Relaxed structures: Mo3Ir

In Mo3Ir, one Ir atom in 8 was replaced by Li, Zn or Ga. All runs used one cell of 32 atoms, in which the atoms and the lattice relaxed.

Mo3Ir (Pm-3n), relaxed in SOGGA (VASP):
{"group": "Pm-3n", "cell": {"a": 4.93}, "sites": [["Ir", "2a", 0, 0, 0], ["Mo", "6d", 0, 0.25, 0.5]]}

Li substituting for Ir in Mo3Ir (Pm-3n), 1 in 8, relaxed in r2SCAN (our DFT code):
{"group": "Im-3", "cell": {"a": 9.914}, "sites": [["Ir", "6b", 0, 0, 0.5], ["Ir", "8c", 0.25, 0.25, 0.25], ["Li", "2a", 0, 0, 0], ["Mo", "24g", 0, 0.1235, 0.2459], ["Mo", "24g", 0, 0.3747, 0.2501]]}

Li substituting for Ir in Mo3Ir (Pm-3n), 1 in 8, relaxed in PBEsol (our DFT code):
{"group": "Im-3", "cell": {"a": 9.859}, "sites": [["Ir", "6b", 0, 0, 0.5], ["Ir", "8c", 0.25, 0.25, 0.25], ["Li", "2a", 0, 0, 0], ["Mo", "24g", 0, 0.1234, 0.2465], ["Mo", "24g", 0, 0.3745, 0.2502]]}

Li substituting for Ir in Mo3Ir (Pm-3n), 1 in 8, relaxed in SOGGA (VASP):
{"group": "Im-3", "cell": {"a": 9.84}, "sites": [["Ir", "6b", 0, 0, 0.5], ["Ir", "8c", 0.25, 0.25, 0.25], ["Li", "2a", 0, 0, 0], ["Mo", "24g", 0, 0.1236, 0.2467], ["Mo", "24g", 0, 0.3745, 0.2501]]}

Zn substituting for Ir in Mo3Ir (Pm-3n), 1 in 8, relaxed in r2SCAN (our DFT code):
{"group": "Im-3", "cell": {"a": 9.924}, "sites": [["Ir", "6b", 0, 0, 0.5], ["Ir", "8c", 0.25, 0.25, 0.25], ["Mo", "24g", 0, 0.1243, 0.2471], ["Mo", "24g", 0, 0.3751, 0.2501], ["Zn", "2a", 0, 0, 0]]}

Zn substituting for Ir in Mo3Ir (Pm-3n), 1 in 8, relaxed in PBEsol (our DFT code):
{"group": "Im-3", "cell": {"a": 9.869}, "sites": [["Ir", "6b", 0, 0, 0.5], ["Ir", "8c", 0.25, 0.25, 0.25], ["Mo", "24g", 0, 0.1242, 0.2476], ["Mo", "24g", 0, 0.3749, 0.2503], ["Zn", "2a", 0, 0, 0]]}

Zn substituting for Ir in Mo3Ir (Pm-3n), 1 in 8, relaxed in SOGGA (VASP):
{"group": "Im-3", "cell": {"a": 9.85}, "sites": [["Ir", "6b", 0, 0, 0.5], ["Ir", "8c", 0.25, 0.25, 0.25], ["Mo", "24g", 0, 0.1243, 0.2477], ["Mo", "24g", 0, 0.3749, 0.2502], ["Zn", "2a", 0, 0, 0]]}

Ga substituting for Ir in Mo3Ir (Pm-3n), 1 in 8, relaxed in r2SCAN (our DFT code):
{"group": "Im-3", "cell": {"a": 9.927}, "sites": [["Ga", "2a", 0, 0, 0], ["Ir", "6b", 0, 0, 0.5], ["Ir", "8c", 0.25, 0.25, 0.25], ["Mo", "24g", 0, 0.1244, 0.2475], ["Mo", "24g", 0, 0.3752, 0.2506]]}

Ga substituting for Ir in Mo3Ir (Pm-3n), 1 in 8, relaxed in PBEsol (our DFT code):
{"group": "Im-3", "cell": {"a": 9.873}, "sites": [["Ga", "2a", 0, 0, 0], ["Ir", "6b", 0, 0, 0.5], ["Ir", "8c", 0.25, 0.25, 0.25], ["Mo", "24g", 0, 0.1243, 0.248], ["Mo", "24g", 0, 0.375, 0.2507]]}

Ga substituting for Ir in Mo3Ir (Pm-3n), 1 in 8, relaxed in SOGGA (VASP):
{"group": "Im-3", "cell": {"a": 9.854}, "sites": [["Ga", "2a", 0, 0, 0], ["Ir", "6b", 0, 0, 0.5], ["Ir", "8c", 0.25, 0.25, 0.25], ["Mo", "24g", 0, 0.1244, 0.2481], ["Mo", "24g", 0, 0.375, 0.2507]]}
